Computed properties of NiAgPd2Au2 (P3m1)

NiAgPd2Au2 was modelled from NiAgCu2In2 (P3m1; itself made from Cu2In by substitution) by replacing Cu by Pd, then replacing In by Au.

Method
Structure relaxed by PBEsol in our DFT code. Also run on that structure: SCAN+rVV10 (VASP). Relaxed separately: the hybrid HSE06 (our DFT code) and the machine-learned potential MACE-MPA-0.

Computing times, on virtual CPUs of a shared AMD EPYC server
Method | k-points | One run
PBEsol (our DFT code) | 10×10×7 | 1.6 min on 1 CPU
SCAN+rVV10 (VASP) | 10×10×7 | not given
r2SCAN (GPAW) | 10×10×7 | not given
HSE06 (our DFT code) | 8×8×6 | 79 s on 8 CPUs
MACE-MPA-0 | n/a | under 1 s on 1 CPU
One run is the wall time to compute the 6-atom cell from scratch, at fixed geometry with those k-points, plus any analysis of its bands, orbitals and charges, which differs between methods.

HSE06 tends to make a metal's bands too wide and its moments too large, so a GGA is often nearer to measurement. SCAN+rVV10 is the meta-GGA SCAN with nonlocal correlation for dispersion forces. The density of states is a broadened average over interpolated bands, and can be 20% or more from the value at the Fermi level itself. The spins were started parallel, and another order may lie lower.

Properties
Property | PBEsol | HSE06 | MACE-MPA-0 | SCAN+rVV10
Formation energy (eV/atom) | 0.046 | n/a | 0.048 | n/a
Spin moment per atom (μB) | 0.07 | 0.17 | n/a | 0.12
Volume per atom (Å³) | 15.13 | n/a | 16.21 | n/a
Density of states at E_F (states/eV per atom) | 1.01 | 0.20 | n/a | 0.79

It has no band gap in PBEsol, and the states at the Fermi level are mainly Ni d and Pd d. It has none in HSE06 either.

Stability
At 0 K, MACE-MPA-0 finds almost no stiffness against one strain. In PBEsol it is unstable against its elements.

Structure
Trigonal, P3m1 (No. 156), with a = 4.408 Å, c = 5.394 Å
Ni 1b (1/3, 2/3, 0.823)
Pd 1a (0, 0, 0.498), 1c (2/3, 1/3, 0.177)
Ag 1a (0, 0, 0.991)
Au 1c (2/3, 1/3, 0.684), 1b (1/3, 2/3, 0.327)